Hexagonal EuZn3Si3 from first principles

The starting structure is that of ErZn3P3 (P63/mmc), with Er replaced by Eu, and P replaced by Si.

Method
VASP relaxed the atoms and the lattice in PBE+U, with PBE PAW potentials (Si, Zn, Eu), a 520 eV cutoff, Gaussian smearing of 0.1 eV, U = 6 eV on Eu f and 7×7×2 k-points along the computed cell's own vectors. The spins are collinear and spin–orbit coupling is left out, so no moment has an orbital part. An atom's moment is the part within a sphere round it, so the atoms' moments needn't add up to the cell's. In a test, a search of spin orders like the one below ended with antiparallel spins for three in four known antiferromagnets, and with parallel ones for seven in eight ferromagnets.

Computing times, on virtual CPUs of a shared Intel Xeon server
Method | k-points | Work | Runs | Total CPU time
PBE+U (VASP) | 7×7×2 | 1 cell of 14 atoms, relaxed | 6 | 38 h
A total includes any relaxation, mostly from another method's geometry, and further runs for band edges, spin states, other properties or references, whose cells and meshes can differ.

A machine-learned potential finds that the relaxed structure, once disturbed, distorts and gains about 180 meV per atom or more. The PBE+U formation energy is against the pure elements, each relaxed by the same method, and has no fitted corrections. In a test on known compounds, such values lay typically 0.05 eV per atom from measured enthalpies, and over 0.18 in one case of ten.

Structure
The crystal is hexagonal, P63/mmc (No. 194), with a = 4.264 Å, c = 18.719 Å. These and the sites are of the conventional cell, and the computed one has 14 atoms.

Element | Site | Position | Spin moment in PBE+U (μB)
Si | 4f | 2/3, 1/3, 0.1096 | 0.00
Si | 2c | 1/3, 2/3, 1/4 | 0.01
Zn | 2d | 2/3, 1/3, 1/4 | 0.01
Zn | 4f | 1/3, 2/3, 0.1148 | 0.00
Eu | 2a | 0, 0, 0 | 6.72

Results
Net spin moment of the 14-atom cell: PBE+U gives 14.44 μB
Formation energy: PBE+U gives 0.086 eV/atom
Volume: PBE+U gives 21.05 Å³ per atom

In PBE+U the state given has parallel spins, and no gap or one of under 0.1 eV. Its spins started with sizes of 7 μB on Eu. The crystal was first relaxed from a start with parallel spins, and two other patterns of signs were then tried at that geometry. The first state is the one given. The nearest other had antiparallel spins that cancel, and lay 6 meV per atom of Eu above it. So small a difference leaves the true order open. The relaxation kept the symmetry of the atoms and their starting spins. Any distortions of under 0.02 Å were then averaged out.

As the formation energy is positive, the crystal is unstable against its elements in this method.